Hf3ZrTa2W2Si4 (Pm)

Hf3ZrTa2W2Si4 was built from HfWSi (Pnma) by making a 2 + 2 superlattice of W and Ta (100) planes, then replacing 25% of the Hf by Zr in an ordered pattern.

Method
The geometry is from r2SCAN (VASP, 450 eV cutoff) under symmetry constraints. Values from the machine-learned potential MACE-MPA-0 follow a separate relaxation.

Computing times, on virtual CPUs of a shared Intel Xeon server
Method | k-points | One run
r2SCAN (VASP) | 8×4×4 | not given
r2SCAN (GPAW) | 8×4×4 | 5.1 min on 8 CPUs
TM (VASP) | 8×4×4 | not given
MACE-MPA-0 | n/a | under 1 s on 1 CPU
One run is the wall time to compute the 12-atom cell from scratch, at fixed geometry with those k-points, plus any analysis of its bands, orbitals and charges, which differs between methods.

The density of states is a broadened average over interpolated bands, and can be 20% or more from the value at the Fermi level itself.

Structure
The crystal is monoclinic (Pm). Its primitive cell in POSCAR format:
Hf3ZrTa2W2Si4
1.0
-3.5436 0 0
0 -0.0018 -6.9399
0 -8.3106 -0.0021
Si Zr Hf Ta W
4 1 3 2 2
Direct
0.75 0.2424 0.6428
0.25 0.7567 0.3603
0.25 0.2562 0.1413
0.75 0.7448 0.8601
0.75 0.4605 0.3323
0.25 0.5436 0.666
0.25 0.0393 0.8324
0.75 0.9562 0.1644
0.75 0.3709 0.9398
0.25 0.1284 0.4407
0.25 0.6375 0.0593
0.75 0.8636 0.5607

Properties
Property | Method and value
Formation energy (eV/atom) | r2SCAN gives −0.744, MACE-MPA-0 gives −0.681
Volume per atom (Å³) | r2SCAN gives 17.03, MACE-MPA-0 gives 17.06
Bulk modulus (GPa) | MACE-MPA-0 gives 202
Density of states within 0.4 eV of E_F (states/eV per atom) | r2SCAN gives 0.25

It has no band gap in r2SCAN.

Stability
At 0 K, MACE-MPA-0 finds no imaginary vibration in a supercell of 48 atoms.